Computed properties of Ta2W4CN5 (P3m1)

Ta2W4CN5 was built from Ta2Mo4CN5 (P3m1; itself made from MoN by substitution) by replacing Mo by W.

Method
r2SCAN: meta-GGA DFT (VASP), gave the structure
PBE: plane-wave DFT (VASP), relaxed for itself
PET-OMat-S: machine-learned potential, relaxed for itself

Computing times, on virtual CPUs of a shared server
Method | k-points | One run
r2SCAN (VASP) | 12×12×2 | not given
r2SCAN (GPAW) | 12×12×2 | 4.8 min on 8 CPUs
PBE (VASP) | 12×12×2 | not given
r2SCAN+rVV10 (VASP) | 12×12×2 | not given
PET-OMat-S | n/a | under 1 s on 1 CPU
One run is the wall time to compute the 12-atom cell from scratch, at fixed geometry with those k-points, plus any analysis of its bands, orbitals and charges, which differs between methods.

The density of states is a broadened average over interpolated bands, and can be 20% or more from the value at the Fermi level itself. The formation energy's elemental references include diamond-cubic C.

Structure
The crystal is trigonal, P3m1 (No. 156), with a = 2.875 Å, c = 17.465 Å. Its sites are C 1b (1/3, 2/3, 0.5868); N 1c (2/3, 1/3, 0.0811), 1b (1/3, 2/3, 0.2502), 1c (2/3, 1/3, 0.4149), 1c (2/3, 1/3, 0.7520), 1b (1/3, 2/3, 0.9166); W 1a (0, 0, 0.9986), 1a (0, 0, 0.3327), 1a (0, 0, 0.6666), 1a (0, 0, 0.8335); Ta 1a (0, 0, 0.1657), 1a (0, 0, 0.5012).

Properties
Property | r2SCAN | PBE | PET-OMat-S
Formation energy (eV/atom) | −0.451 | −0.378 | −0.425
Volume per atom (Å³) | 10.42 | 10.54 | 10.54
Bulk modulus (GPa) | n/a | n/a | 354
Density of states within 0.4 eV of E_F (states/eV per atom) | 0.35 | 0.37 | n/a

It has no band gap in r2SCAN, and the states at the Fermi level are mainly W d and Ta d.

Stability
At 0 K, PET-OMat-S finds it unstable, with imaginary vibration in a supercell of 48 atoms (down to 76i cm⁻¹).